Relaxed structures: MgZn5O6

In MgZn5O6, one O atom in 18 (site 3 of 6) was replaced by N or Cl. All runs used one cell of 36 atoms, in which the atoms and the lattice relaxed.

Cl substituting for O (site 3 of 6) in MgZn5O6 (P3m1), 1 in 18, relaxed in PBEsol:
{"group": "P31m", "cell": {"a": 5.672, "c": 15.843}, "sites": [["Cl", "1a", 0, 0, 0.3764], ["Mg", "1a", 0, 0, 0.1663], ["Mg", "2b", "1/3", "2/3", 0.1582], ["O", "1a", 0, 0, 0.0412], ["O", "1a", 0, 0, 0.703], ["O", "2b", "1/3", "2/3", 0.035], ["O", "2b", "1/3", "2/3", 0.3756], ["O", "2b", "1/3", "2/3", 0.7104], ["O", "3c", 0, 0.33, 0.8716], ["O", "3c", 0, 0.3395, 0.2013], ["O", "3c", 0, 0.3406, 0.5449], ["Zn", "1a", 0, 0, 0.5342], ["Zn", "1a", 0, 0, 0.8304], ["Zn", "2b", "1/3", "2/3", 0.5048], ["Zn", "2b", "1/3", "2/3", 0.8361], ["Zn", "3c", 0, 0.329, 0.996], ["Zn", "3c", 0, 0.342, 0.6728], ["Zn", "3c", 0, 0.3936, 0.3224]]}
